Computed properties of CaSc2ZrO6 (R32)

CaSc2ZrO6 was modelled from BaSc2ZrO6 (R32; itself made from LaAlO3 by substitution) by replacing Ba by Ca.

Structure relaxed by PBEsol in the program VASP. Also run on that structure: LAK (VASP). Relaxed separately: the machine-learned potential MACE-MPA-0.

Computing times, on virtual CPUs of a shared server
Method | k-points | One run
PBEsol (VASP) | 6×6×6 | 2.5 min on 1 CPU
LAK (VASP) | 6×6×6 | 7.1 min on 1 CPU
MACE-MPA-0 | n/a | under 1 s on 1 CPU
One run is the wall time to compute the 10-atom cell from scratch, at fixed geometry with those k-points, plus any analysis of its bands, orbitals and charges, which differs between methods.

A machine-learned potential finds that this structure, once disturbed, distorts and gains at least 125 meV per atom.

The crystal is trigonal (R32). Its primitive cell in POSCAR format:
CaSc2ZrO6
1.0
2.7851 1.608 4.5255
-2.7851 1.608 4.5255
0 -3.2159 4.5255
O Sc Zr Ca
6 2 1 1
Direct
0.5997 0 0.4003
0 0.4003 0.5997
0.4003 0.5997 0
0.8569 0.5 0.1431
0.1431 0.8569 0.5
0.5 0.1431 0.8569
0.7471 0.7471 0.7471
0.2529 0.2529 0.2529
0.5 0.5 0.5
0 0 0

Ca has 3 O at 2.23 Å; Zr has 3 O at 1.99 Å; Sc has 6 O at 2.02 to 2.14 Å.

Band gap (eV): PBEsol gives 3.13, LAK gives 3.81
Formation energy (eV/atom): PBEsol gives −3.351, MACE-MPA-0 gives −3.368
Volume per atom (Å³): PBEsol gives 12.16, MACE-MPA-0 gives 12.56
Harmonic-mean electron mass (m_e): PBEsol gives 0.709
Harmonic-mean hole mass (m_e): PBEsol gives 0.78

In PBEsol the gap is direct; the valence edge is mainly O p.

At 0 K, MACE-MPA-0 finds it unstable, with imaginary vibration at the zone centre (down to 255i cm⁻¹).